Relaxed structures: Sc3IrO7

One point defect at a time was put into Sc3IrO7: O vacancy (site 4 of 5); Sc-on-Ir antisite; Sc interstitial. The perfect cell has 44 atoms. Its lattice was held, and the atoms relaxed.

Sc3IrO7 (C2221), spin-polarized, not the ground state, relaxed in r2SCAN:
{"group": "C222_1", "cell": {"a": 7.153, "b": 9.953, "c": 6.95}, "sites": [["Ir", "4a", 0.0008, 0.5, 0], ["O", "4b", 0, 0.1318, 0.25], ["O", "4b", 0, 0.1391, 0.75], ["O", "4b", 0, 0.4129, 0.75], ["O", "8c", 0.1942, 0.3699, 0.0357], ["O", "8c", 0.2103, 0.3757, 0.4719], ["Sc", "4a", 0.0329, 0, 0], ["Sc", "8c", 0.2323, 0.2649, 0.7546]]}

Sc3IrO7 (C2221), spin-polarized, not the ground state, relaxed in PBEsol:
{"group": "C222_1", "cell": {"a": 7.127, "b": 9.926, "c": 6.919}, "sites": [["Ir", "4a", 0.0013, 0.5, 0.5], ["O", "4b", 0, 0.1315, 0.75], ["O", "4b", 0, 0.1383, 0.25], ["O", "4b", 0, 0.4131, 0.25], ["O", "8c", 0.1921, 0.3678, 0.5367], ["O", "8c", 0.2109, 0.3754, 0.9728], ["Sc", "4a", 0.0381, 0, 0.5], ["Sc", "8c", 0.2321, 0.2654, 0.2556]]}

A neutral O vacancy (site 4 of 5) in Sc3IrO7 (C2221), 44-atom cell, spin-polarized, not the ground state, relaxed in r2SCAN:
43
Lattice="-7.1527 0 0 -3.5763 -4.9764 6.9497 3.5763 4.9764 6.9497" pbc="T T T"
O -3.345 -0.91 1.822
O -1.889 0.95 3.309
O -5.141 1.221 3.302
Sc -6.945 0.047 3.445
Ir -3.558 0.087 3.46
O -5.1 -1.166 3.646
O -7.328 -1.406 4.991
Sc -5.556 -2.598 5.129
O -3.629 -3.61 5.213
O -3.602 0.98 5.186
Sc -5.237 2.397 5.188
O -3.528 3.653 5.221
O 0.022 1.341 5.277
Sc -1.883 2.333 5.261
Sc -8.835 -2.751 5.386
O -2.121 -1.251 6.741
O -5.145 -1.232 6.68
O 1.561 3.715 6.738
O -1.333 3.653 6.792
Ir -3.597 0.01 6.914
Sc -3.853 -4.955 6.968
Sc -6.991 0.019 6.956
Ir 0.046 4.938 6.987
O -5.132 1.214 7.106
O -8.496 -3.668 7.225
O -5.639 -3.74 7.154
O -2.262 1.336 7.195
O -3.537 -3.546 8.616
O -0.043 1.337 8.641
Sc 1.716 2.507 8.585
Sc -5.204 -2.361 8.665
Sc -1.895 -2.275 8.673
O -7.097 -1.355 8.721
O -3.63 -0.83 8.653
Sc -1.65 2.647 8.711
O -3.642 3.672 8.712
O -2.26 1.361 10.196
O -5.169 1.327 10.297
Ir -3.608 0.017 10.417
Sc -6.929 -0.043 10.463
O -5.077 -1.304 10.612
O -2.153 -1.261 10.601
O -3.614 0.818 12.196

A neutral O vacancy (site 4 of 5) in Sc3IrO7 (C2221), 44-atom cell, spin-polarized, not the ground state, relaxed in PBEsol (doubtful):
43
Lattice="-7.127 0 0 -3.5635 -4.9629 6.919 3.5635 4.9629 6.919" pbc="T T T"
O -3.31 -0.858 1.814
O -1.862 0.935 3.331
O -5.136 1.214 3.277
Sc -6.923 0.039 3.434
Ir -3.546 0.103 3.443
O -5.079 -1.163 3.621
O -7.307 -1.41 4.953
Sc -5.541 -2.588 5.105
O -3.614 -3.612 5.181
O -3.607 0.963 5.168
Sc -1.873 2.315 5.25
Sc -5.223 2.389 5.167
O -3.517 3.633 5.198
O 0.036 1.334 5.263
Sc -8.804 -2.749 5.355
O -2.138 -1.271 6.704
O -5.146 -1.223 6.661
O 1.559 3.702 6.713
O -1.336 3.635 6.765
Sc -3.849 -4.941 6.929
Ir -3.58 0.005 6.879
Sc -6.943 0.05 6.951
Ir 0.049 4.928 6.96
O -5.607 -3.716 7.094
O -5.106 1.22 7.089
O -8.454 -3.645 7.194
O -2.221 1.322 7.156
O -3.532 -3.546 8.569
Sc -5.193 -2.353 8.612
Sc -1.898 -2.264 8.63
O -3.64 -0.841 8.615
O -0.033 1.357 8.615
Sc 1.719 2.512 8.559
O -7.08 -1.337 8.685
Sc -1.649 2.645 8.665
O -3.629 3.664 8.673
O -2.265 1.364 10.141
O -5.151 1.308 10.25
Sc -6.888 -0.054 10.427
Ir -3.6 0.01 10.37
O -5.064 -1.312 10.567
O -2.148 -1.264 10.553
O -3.599 0.813 12.137

A neutral Sc-on-Ir antisite in Sc3IrO7 (C2221), 44-atom cell, spin-polarized, not the ground state, relaxed in r2SCAN:
{"group": "C2", "cell": {"a": 17.095, "b": 7.153, "c": 9.953, "beta": 125.61}, "sites": [["Ir", "2a", 0, 0.7489, 0], ["Ir", "4c", 0.2486, 0.7493, 0.2467], ["O", "4c", 0.0104, 0.0212, 0.3821], ["O", "4c", 0.016, 0.4692, 0.3842], ["O", "4c", 0.0161, 0.5395, 0.8941], ["O", "4c", 0.0194, 0.9427, 0.8921], ["O", "4c", 0.1223, 0.246, 0.98], ["O", "4c", 0.1243, 0.2545, 0.2555], ["O", "4c", 0.1243, 0.7468, 0.2117], ["O", "4c", 0.1297, 0.2507, 0.7171], ["O", "4c", 0.1312, 0.7453, 0.7621], ["O", "4c", 0.1376, 0.7565, 0.4976], ["O", "4c", 0.2243, 0.0797, 0.5905], ["O", "4c", 0.2255, 0.5507, 0.1035], ["O", "4c", 0.2292, 0.9521, 0.1024], ["O", "4c", 0.2357, 0.4596, 0.6164], ["Sc", "2a", 0, 0.2845, 0], ["Sc", "2b", 0, 0.2514, 0.5], ["Sc", "2b", 0, 0.7673, 0.5], ["Sc", "4c", 0.117, 0.982, 0.353], ["Sc", "4c", 0.1189, 0.4798, 0.8497], ["Sc", "4c", 0.1232, 0.0149, 0.8511], ["Sc", "4c", 0.1233, 0.5198, 0.3652], ["Sc", "4c", 0.2455, 0.2134, 0.2419]]}

A neutral Sc-on-Ir antisite in Sc3IrO7 (C2221), 44-atom cell, spin-polarized, not the ground state, relaxed in PBEsol (doubtful):
{"group": "C2", "cell": {"a": 17.03, "b": 7.127, "c": 9.926, "beta": 125.65}, "sites": [["Ir", "2a", 0, 0.7509, 0], ["Ir", "4c", 0.2476, 0.7473, 0.2448], ["O", "4c", 0.0101, 0.0195, 0.3824], ["O", "4c", 0.0164, 0.473, 0.3855], ["O", "4c", 0.0167, 0.5411, 0.8945], ["O", "4c", 0.0207, 0.9379, 0.8907], ["O", "4c", 0.1211, 0.2453, 0.9821], ["O", "4c", 0.1235, 0.255, 0.2564], ["O", "4c", 0.124, 0.7464, 0.2136], ["O", "4c", 0.1291, 0.2503, 0.7192], ["O", "4c", 0.1317, 0.7443, 0.7623], ["O", "4c", 0.1399, 0.7592, 0.5015], ["O", "4c", 0.2256, 0.0804, 0.5903], ["O", "4c", 0.2276, 0.5517, 0.0993], ["O", "4c", 0.2289, 0.9523, 0.1032], ["O", "4c", 0.2366, 0.46, 0.6163], ["Sc", "2a", 0, 0.2929, 0], ["Sc", "2b", 0, 0.2524, 0.5], ["Sc", "2b", 0, 0.7674, 0.5], ["Sc", "4c", 0.1175, 0.9829, 0.3538], ["Sc", "4c", 0.1191, 0.4791, 0.849], ["Sc", "4c", 0.1246, 0.0151, 0.8503], ["Sc", "4c", 0.1249, 0.5202, 0.3677], ["Sc", "4c", 0.2453, 0.2073, 0.243]]}

A neutral Sc interstitial in Sc3IrO7 (C2221), 44-atom cell, spin-polarized, not the ground state, relaxed in r2SCAN:
45
Lattice="-7.1527 0 0 -3.5763 -4.9764 6.9497 3.5763 4.9764 6.9497" pbc="T T T"
O -3.582 -0.909 1.755
Sc -0.416 0.188 3.195
O -2.145 1.366 3.189
O -5.245 1.078 3.384
Ir -3.535 0.016 3.467
O -1.968 -1.179 3.628
O -4.792 -1.46 3.812
O -3.432 -3.663 5.213
Sc -5.408 -2.961 5.213
Sc -8.731 -2.552 5.213
O -6.986 -1.466 5.213
Sc -5.534 -0.132 5.213
O -3.539 1.001 5.213
O -0.112 1.186 5.213
Sc -1.907 2.398 5.213
Sc -5.169 2.588 5.213
O -3.554 3.706 5.213
O -4.792 -1.46 6.614
O -1.968 -1.179 6.797
O 1.369 3.615 6.765
O -1.527 3.741 6.774
Sc -10.393 -4.92 6.944
Ir -3.535 0.016 6.959
O -5.245 1.078 7.042
Ir -0.01 4.957 6.969
O -8.627 -3.692 7.189
O -5.724 -3.737 7.157
Sc -0.416 0.188 7.23
O -2.145 1.366 7.237
O -3.615 -3.548 8.588
Sc -5.274 -2.274 8.57
Sc 1.651 2.616 8.638
Sc -1.925 -2.361 8.738
O -7.156 -1.265 8.714
O -3.582 -0.909 8.671
O -3.58 3.711 8.661
O -0.039 1.429 8.788
Sc -1.698 2.702 8.805
O -2.148 1.24 10.218
O -5.051 1.284 10.186
Ir -3.586 -0.02 10.406
Sc -6.817 0.056 10.431
O -2.208 -1.361 10.61
O -5.103 -1.236 10.601
O -3.648 0.818 12.162

A neutral Sc interstitial in Sc3IrO7 (C2221), 44-atom cell, spin-polarized, not the ground state, relaxed in PBEsol:
45
Lattice="-7.127 0 0 -3.5635 -4.9629 6.919 3.5635 4.9629 6.919" pbc="T T T"
Ir -3.571 -0.02 0.026
O -3.572 -0.9 1.748
Sc -0.41 0.188 3.181
O -2.128 1.365 3.176
O -5.234 1.079 3.376
Ir -3.527 0.013 3.451
O -1.953 -1.176 3.606
O -4.796 -1.458 3.785
O -3.424 -3.651 5.19
Sc -5.393 -2.949 5.19
Sc -8.703 -2.538 5.19
O -6.97 -1.466 5.19
Sc -5.517 -0.132 5.19
O -3.516 0.987 5.19
O -0.116 1.177 5.19
Sc -1.89 2.378 5.19
Sc -5.137 2.576 5.19
O -3.532 3.696 5.19
O -4.796 -1.458 6.594
O 1.368 3.604 6.735
O -1.521 3.732 6.742
O -1.953 -1.176 6.773
Sc -10.352 -4.906 6.91
Ir -3.527 0.013 6.928
O -5.234 1.079 7.003
O -5.699 -3.731 7.127
O -8.598 -3.683 7.158
Sc -0.41 0.188 7.199
O -2.128 1.365 7.203
O -3.601 -3.535 8.543
Sc -5.262 -2.265 8.539
O -3.571 -0.9 8.631
Sc 1.649 2.607 8.597
O -3.568 3.702 8.613
Sc -1.915 -2.356 8.701
O -7.132 -1.261 8.685
O -0.037 1.428 8.755
Sc -1.699 2.698 8.759
O -5.034 1.28 10.14
O -2.136 1.233 10.171
Ir -3.571 -0.02 10.353
Sc -6.788 0.057 10.389
O -2.195 -1.359 10.564
O -5.084 -1.231 10.557
O -3.645 0.823 12.109
